Tetragonal HfZrNbN3 from first principles

The starting structure is that of ZrN (Fm-3m), with 1/3 of the Zr replaced by Nb and 1/3 of the Zr replaced by Hf in one ordered arrangement.

Structure relaxed by PBEsol in the program GPAW. Relaxed separately: the machine-learned potential PET-OMat-S.

Computing times, on virtual CPUs of a shared server
Method | k-points | One run
PBEsol (GPAW) | 12×12×12 | 8.2 min on 8 CPUs
PET-OMat-S | n/a | under 1 s on 1 CPU
One run is the wall time to compute the 6-atom cell from scratch, at fixed geometry with those k-points, plus any analysis of its bands, orbitals and charges, which differs between methods.

The density of states is a broadened average over interpolated bands, and can be 20% or more from the value at the Fermi level itself.

The crystal is tetragonal, I4mm (No. 107), with a = 3.164 Å, c = 13.463 Å. Its sites are N 2a (0, 0, 0.0036), 2a (0, 0, 0.6664), 2a (0, 0, 0.3306); Zr 2a (0, 0, 0.4932); Nb 2a (0, 0, 0.8361); Hf 2a (0, 0, 0.1702).

At 0 K, PET-OMat-S finds it unstable, with imaginary vibration in a supercell of 24 atoms (down to 101i cm⁻¹).

Property | Method and value
Formation energy (eV/atom) | PBEsol gives −1.688, PET-OMat-S gives −1.549
Volume per atom (Å³) | PBEsol gives 11.23, PET-OMat-S gives 11.66
Bulk modulus (GPa) | PET-OMat-S gives 261
Density of states at E_F (states/eV per atom) | PBEsol gives 0.36

It has no band gap in PBEsol, and the states at the Fermi level are mainly Nb d and Zr d.